Relaxed structures: Ca4AuAgN2

Films of Ca4AuAgN2 with (010) faces were cut to different thicknesses. Each has the bulk's composition, and bare surfaces. Indices refer to the conventional cell of the ordered crystal (Amm2). The in-plane lattice was held at the bulk's, and all atoms relaxed.

Ca4AuAgN2 (Amm2), relaxed in r2SCAN:
{"group": "Amm2", "cell": {"a": 4.905, "b": 3.558, "c": 18.223}, "sites": [["Ag", "2a", 0, 0, 0.1778], ["Au", "2b", 0.5, 0, 0.2548], ["Ca", "2a", 0, 0, 0.8222], ["Ca", "2a", 0, 0, 0.9999], ["Ca", "2b", 0.5, 0, 0.433], ["Ca", "2b", 0.5, 0, 0.611], ["N", "2a", 0, 0, 0.4101], ["N", "2b", 0.5, 0, 0.0237]]}

Ca4AuAgN2 (Amm2), relaxed in PBEsol:
{"group": "Amm2", "cell": {"a": 4.865, "b": 3.523, "c": 18.062}, "sites": [["Ag", "2a", 0, 0, 0.1782], ["Au", "2b", 0.5, 0, 0.2545], ["Ca", "2a", 0, 0, 0.0004], ["Ca", "2a", 0, 0, 0.8218], ["Ca", "2b", 0.5, 0, 0.4323], ["Ca", "2b", 0.5, 0, 0.6115], ["N", "2a", 0, 0, 0.4101], ["N", "2b", 0.5, 0, 0.0237]]}

Ca4AuAgN2 (Amm2), relaxed in r2SCAN+D3(BJ)-ATM:
{"group": "Amm2", "cell": {"a": 4.884, "b": 3.539, "c": 18.115}, "sites": [["Ag", "2a", 0, 0, 0.1773], ["Au", "2b", 0.5, 0, 0.2552], ["Ca", "2a", 0, 0, 0.0002], ["Ca", "2a", 0, 0, 0.8218], ["Ca", "2b", 0.5, 0, 0.4327], ["Ca", "2b", 0.5, 0, 0.6114], ["N", "2a", 0, 0, 0.4099], ["N", "2b", 0.5, 0, 0.0239]]}

The (010) surface of Ca4AuAgN2 (Amm2), 5.3 Å film, relaxed in r2SCAN:
24
Lattice="18.2223 0 0 0 4.9053 0 0 0 16.5231" pbc="T T F"
Ca 1.458 2.453 6.338
Ca 8.971 0 6.421
N 1.476 0 6.621
N 8.826 2.453 6.636
Ca 16.13 2.453 6.61
Ca 12.446 0 6.657
Ag 5.78 0 6.839
Au 4.471 2.453 6.775
Ca 3.067 0 8.262
N 10.899 0 8.262
Ag 14.995 0 8.262
Ca 18.126 0 8.262
Ca 7.226 2.453 8.262
Ca 10.436 2.453 8.262
Au 13.619 2.453 8.262
N 17.587 2.453 8.262
Ag 5.78 0 9.684
Au 4.471 2.453 9.748
N 1.476 0 9.902
Ca 12.446 0 9.866
N 8.826 2.453 9.887
Ca 16.13 2.453 9.913
Ca 8.971 0 10.102
Ca 1.458 2.453 10.185

The (010) surface of Ca4AuAgN2 (Amm2), 5.3 Å film, relaxed in PBEsol:
24
Lattice="18.0616 0 0 0 4.8649 0 0 0 16.5231" pbc="T T F"
Ca 8.863 0 6.448
Ca 1.455 2.432 6.383
N 1.482 0 6.641
Ca 12.306 0 6.7
N 8.729 2.432 6.663
Ca 16.026 2.432 6.665
Au 4.44 2.432 6.814
Ag 5.717 0 6.854
Ca 3.069 0 8.262
N 10.751 0 8.262
Ag 14.827 0 8.262
Ca 17.978 0 8.262
Ca 7.125 2.432 8.262
Ca 10.336 2.432 8.262
Au 13.534 2.432 8.262
N 17.517 2.432 8.262
Ag 5.717 0 9.669
Au 4.44 2.432 9.71
Ca 12.306 0 9.824
N 1.482 0 9.882
N 8.729 2.432 9.86
Ca 16.026 2.432 9.859
Ca 8.863 0 10.075
Ca 1.455 2.432 10.141

The (010) surface of Ca4AuAgN2 (Amm2), 5.3 Å film, relaxed in r2SCAN+D3(BJ)-ATM:
24
Lattice="18.1137 0 0 0 4.8848 0 0 0 16.5231" pbc="T T F"
Ca 1.451 2.442 6.338
Ca 8.913 0 6.418
N 1.469 0 6.62
N 8.768 2.442 6.632
Ca 16.036 2.442 6.608
Ca 12.369 0 6.656
Ag 5.754 0 6.837
Au 4.444 2.442 6.774
Ca 3.056 0 8.262
N 10.828 0 8.262
Ag 14.911 0 8.262
Ca 18.016 0 8.262
Ca 7.176 2.442 8.262
Ca 10.373 2.442 8.262
Au 13.533 2.442 8.262
N 17.487 2.442 8.262
Ag 5.754 0 9.686
Au 4.444 2.442 9.749
N 1.469 0 9.903
Ca 12.369 0 9.867
N 8.768 2.442 9.892
Ca 16.036 2.442 9.915
Ca 8.913 0 10.105
Ca 1.451 2.442 10.185

The (010) surface of Ca4AuAgN2 (Amm2), 7.0 Å film, relaxed in r2SCAN:
32
Lattice="18.2223 0 0 0 4.9053 0 0 0 18.2847" pbc="T T F"
Ca 1.319 2.453 6.315
Ca 9.071 0 6.384
N 1.489 0 6.652
Au 4.469 2.453 6.703
N 8.83 2.453 6.664
Ag 5.834 0 6.772
Ca 12.576 0 6.848
Ca 15.988 2.453 6.751
Ca 3.144 0 8.096
N 10.793 0 8.118
Ca 7.183 2.453 8.142
N 17.714 2.453 8.103
Ca 18.15 0 8.226
Ca 10.38 2.453 8.288
Au 13.573 2.453 8.491
Ag 15.016 0 8.599
Ag 5.905 0 9.685
Au 4.462 2.453 9.794
Ca 1.269 2.453 9.997
Ca 9.039 0 10.059
Ca 16.294 2.453 10.143
N 1.682 0 10.167
Ca 12.256 0 10.188
N 8.603 2.453 10.182
Ca 3.465 0 11.436
Ag 14.945 0 11.513
Ca 6.876 2.453 11.533
N 10.6 0 11.633
Au 13.58 2.453 11.582
N 17.941 2.453 11.621
Ca 18.182 0 11.901
Ca 10.43 2.453 11.97

The (010) surface of Ca4AuAgN2 (Amm2), 7.0 Å film, relaxed in PBEsol:
32
Lattice="18.0616 0 0 0 4.8649 0 0 0 18.2847" pbc="T T F"
Ca 8.988 0 6.392
Ca 1.306 2.432 6.358
N 1.468 0 6.695
N 8.76 2.432 6.682
Ag 5.764 0 6.774
Ca 12.474 0 6.84
Au 4.431 2.432 6.761
Ca 15.844 2.432 6.773
Ca 3.12 0 8.137
N 10.698 0 8.1
N 17.564 2.432 8.108
Ca 7.117 2.432 8.152
Ca 17.976 0 8.259
Ca 10.31 2.432 8.284
Au 13.464 2.432 8.513
Ag 14.871 0 8.609
Ag 5.84 0 9.676
Au 4.434 2.432 9.772
Ca 8.946 0 10.026
Ca 1.279 2.432 10.001
Ca 12.151 0 10.148
Ca 16.148 2.432 10.132
N 1.668 0 10.184
N 8.533 2.432 10.176
Ca 3.443 0 11.445
Ag 14.795 0 11.511
Ca 6.813 2.432 11.512
Au 13.462 2.432 11.524
N 10.499 0 11.59
N 17.791 2.432 11.603
Ca 18.018 0 11.893
Ca 10.337 2.432 11.926

The (010) surface of Ca4AuAgN2 (Amm2), 7.0 Å film, relaxed in r2SCAN+D3(BJ)-ATM:
32
Lattice="18.1137 0 0 0 4.8848 0 0 0 18.2847" pbc="T T F"
Ca 1.314 2.442 6.315
Ca 9.013 0 6.384
N 1.482 0 6.653
Au 4.44 2.442 6.705
N 8.775 2.442 6.664
Ca 15.888 2.442 6.747
Ag 5.806 0 6.77
Ca 12.504 0 6.844
Ca 3.13 0 8.105
N 10.729 0 8.123
Ca 7.135 2.442 8.149
N 17.605 2.442 8.105
Ca 18.038 0 8.231
Ca 10.322 2.442 8.292
Au 13.487 2.442 8.494
Ag 14.932 0 8.602
Ag 5.875 0 9.683
Au 4.43 2.442 9.791
Ca 1.265 2.442 9.993
Ca 8.981 0 10.054
Ca 16.192 2.442 10.136
N 1.672 0 10.162
Ca 12.187 0 10.18
N 8.548 2.442 10.179
Ca 3.447 0 11.441
Ag 14.863 0 11.515
Ca 6.831 2.442 11.538
N 10.538 0 11.632
Au 13.497 2.442 11.58
N 17.832 2.442 11.62
Ca 18.07 0 11.9
Ca 10.371 2.442 11.97

The (010) surface of Ca4AuAgN2 (Amm2), 8.8 Å film, relaxed in r2SCAN:
40
Lattice="18.2223 0 0 0 4.9053 0 0 0 20.0462" pbc="T T F"
Ca 8.97 0 6.345
Ca 1.442 2.453 6.302
N 1.56 0 6.607
N 8.767 2.453 6.615
Ca 16.03 2.453 6.742
Ca 12.545 0 6.797
Ag 5.837 0 7.097
Au 4.43 2.453 7.059
N 10.792 0 8.132
Ca 18.166 0 8.142
N 17.73 2.453 8.133
Ca 7.219 2.453 8.245
Ca 10.394 2.453 8.158
Ca 3.091 0 8.262
Ag 15.007 0 8.544
Au 13.572 2.453 8.469
N 1.51 0 10.023
Ag 5.88 0 10.023
Ca 9.125 0 10.023
Ca 12.245 0 10.023
Ca 1.201 2.453 10.023
Au 4.439 2.453 10.023
N 8.783 2.453 10.023
Ca 16.308 2.453 10.023
Ag 15.007 0 11.503
Au 13.572 2.453 11.577
Ca 3.091 0 11.784
Ca 7.219 2.453 11.801
N 10.792 0 11.914
Ca 18.166 0 11.904
Ca 10.394 2.453 11.889
N 17.73 2.453 11.913
Ag 5.837 0 12.949
Au 4.43 2.453 12.987
Ca 12.545 0 13.249
Ca 16.03 2.453 13.304
N 1.56 0 13.44
N 8.767 2.453 13.431
Ca 8.97 0 13.701
Ca 1.442 2.453 13.744

The (010) surface of Ca4AuAgN2 (Amm2), 8.8 Å film, relaxed in PBEsol:
40
Lattice="18.0616 0 0 0 4.8649 0 0 0 20.0462" pbc="T T F"
Ca 1.436 2.432 6.342
Ca 8.877 0 6.376
N 1.555 0 6.641
N 8.685 2.432 6.649
Ca 12.423 0 6.841
Ca 15.898 2.432 6.789
Ag 5.777 0 7.108
Au 4.399 2.432 7.119
N 10.68 0 8.144
N 17.595 2.432 8.142
Ca 18.005 0 8.16
Ca 10.304 2.432 8.177
Ca 3.075 0 8.29
Ca 7.145 2.432 8.27
Au 13.469 2.432 8.511
Ag 14.859 0 8.565
N 1.489 0 10.023
Ag 5.811 0 10.023
Ca 9.018 0 10.023
Ca 12.12 0 10.023
Ca 1.22 2.432 10.023
Au 4.411 2.432 10.023
N 8.712 2.432 10.023
Ca 16.186 2.432 10.023
Ag 14.859 0 11.481
Au 13.469 2.432 11.536
Ca 3.075 0 11.757
Ca 7.145 2.432 11.776
N 10.68 0 11.902
Ca 18.005 0 11.887
Ca 10.304 2.432 11.869
N 17.595 2.432 11.904
Ag 5.777 0 12.938
Au 4.399 2.432 12.927
Ca 12.423 0 13.205
Ca 15.898 2.432 13.257
N 1.555 0 13.405
N 8.685 2.432 13.397
Ca 8.877 0 13.67
Ca 1.436 2.432 13.705

The (010) surface of Ca4AuAgN2 (Amm2), 8.8 Å film, relaxed in r2SCAN+D3(BJ)-ATM:
40
Lattice="18.1137 0 0 0 4.8848 0 0 0 20.0462" pbc="T T F"
Ca 8.912 0 6.349
Ca 1.434 2.442 6.306
N 1.555 0 6.611
N 8.707 2.442 6.619
Ca 15.931 2.442 6.744
Ca 12.473 0 6.8
Ag 5.809 0 7.098
Au 4.402 2.442 7.056
N 10.725 0 8.136
Ca 18.056 0 8.148
N 17.626 2.442 8.136
Ca 10.334 2.442 8.164
Ca 3.081 0 8.27
Ca 7.168 2.442 8.255
Au 13.487 2.442 8.481
Ag 14.924 0 8.55
N 1.503 0 10.023
Ag 5.851 0 10.023
Ca 9.063 0 10.023
Ca 12.173 0 10.023
Ca 1.202 2.442 10.023
Au 4.407 2.442 10.023
N 8.729 2.442 10.023
Ca 16.211 2.442 10.023
Ag 14.924 0 11.496
Au 13.487 2.442 11.565
Ca 3.081 0 11.776
Ca 7.168 2.442 11.791
N 10.725 0 11.911
Ca 18.056 0 11.898
Ca 10.334 2.442 11.883
N 17.626 2.442 11.91
Ag 5.809 0 12.948
Au 4.402 2.442 12.991
Ca 12.473 0 13.247
Ca 15.931 2.442 13.302
N 1.555 0 13.435
N 8.707 2.442 13.427
Ca 8.912 0 13.698
Ca 1.434 2.442 13.74
